Relaxed structures: PtMn

In PtMn, every Mn atom was replaced by Fe, Co or Ni. Each began in the structure of PtMn, and the atoms and the lattice relaxed within its symmetry.

PtNi (P4/mmm), relaxed in PBEsol (VASP):
{"group": "P4/mmm", "cell": {"a": 2.68, "c": 3.547}, "sites": [["Ni", "1a", 0, 0, 0], ["Pt", "1d", 0.5, 0.5, 0.5]]}
